Relaxed structures: Zn7S3Te4

In Zn7S3Te4, every Zn atom was replaced by Mg, Cd or Hg. Each began in the structure of Zn7S3Te4, and the atoms and the lattice relaxed within its symmetry.

Zn7S3Te4 (R3m), relaxed in PBEsol (VASP):
{"group": "R3m", "cell": {"a": 4.085, "c": 70.012}, "sites": [["S", "3a", 0, 0, 0.177], ["S", "3a", 0, 0, 0.4681], ["S", "3a", 0, 0, 0.6043], ["Te", "3a", 0, 0, 0.0368], ["Te", "3a", 0, 0, 0.3185], ["Te", "3a", 0, 0, 0.7549], ["Te", "3a", 0, 0, 0.8912], ["Zn", "3a", 0, 0, 0.0739], ["Zn", "3a", 0, 0, 0.21], ["Zn", "3a", 0, 0, 0.3557], ["Zn", "3a", 0, 0, 0.5013], ["Zn", "3a", 0, 0, 0.6373], ["Zn", "3a", 0, 0, 0.7924], ["Zn", "3a", 0, 0, 0.9286]]}

Mg7S3Te4 (R3m), relaxed in PBEsol (VASP):
{"group": "R3m", "cell": {"a": 4.297, "c": 74.477}, "sites": [["Mg", "3a", 0, 0, 0.0716], ["Mg", "3a", 0, 0, 0.2066], ["Mg", "3a", 0, 0, 0.3637], ["Mg", "3a", 0, 0, 0.4986], ["Mg", "3a", 0, 0, 0.6446], ["Mg", "3a", 0, 0, 0.7907], ["Mg", "3a", 0, 0, 0.9256], ["S", "3a", 0, 0, 0.3965], ["S", "3a", 0, 0, 0.5314], ["S", "3a", 0, 0, 0.8234], ["Te", "3a", 0, 0, 0.1089], ["Te", "3a", 0, 0, 0.2439], ["Te", "3a", 0, 0, 0.6819], ["Te", "3a", 0, 0, 0.9629]]}

Cd7S3Te4 (R3m), relaxed in PBEsol (VASP):
{"group": "R3m", "cell": {"a": 4.389, "c": 75.471}, "sites": [["Cd", "3a", 0, 0, 0.0715], ["Cd", "3a", 0, 0, 0.2077], ["Cd", "3a", 0, 0, 0.3626], ["Cd", "3a", 0, 0, 0.4986], ["Cd", "3a", 0, 0, 0.6444], ["Cd", "3a", 0, 0, 0.7899], ["Cd", "3a", 0, 0, 0.9261], ["S", "3a", 0, 0, 0.3959], ["S", "3a", 0, 0, 0.5322], ["S", "3a", 0, 0, 0.8233], ["Te", "3a", 0, 0, 0.1087], ["Te", "3a", 0, 0, 0.2449], ["Te", "3a", 0, 0, 0.6813], ["Te", "3a", 0, 0, 0.9631]]}

Hg7S3Te4 (R3m), relaxed in PBEsol (VASP):
{"group": "R3m", "cell": {"a": 4.417, "c": 75.986}, "sites": [["Hg", "3a", 0, 0, 0.0736], ["Hg", "3a", 0, 0, 0.2103], ["Hg", "3a", 0, 0, 0.3555], ["Hg", "3a", 0, 0, 0.5014], ["Hg", "3a", 0, 0, 0.6376], ["Hg", "3a", 0, 0, 0.7921], ["Hg", "3a", 0, 0, 0.9285], ["S", "3a", 0, 0, 0.177], ["S", "3a", 0, 0, 0.4675], ["S", "3a", 0, 0, 0.6044], ["Te", "3a", 0, 0, 0.0369], ["Te", "3a", 0, 0, 0.319], ["Te", "3a", 0, 0, 0.7548], ["Te", "3a", 0, 0, 0.8914]]}
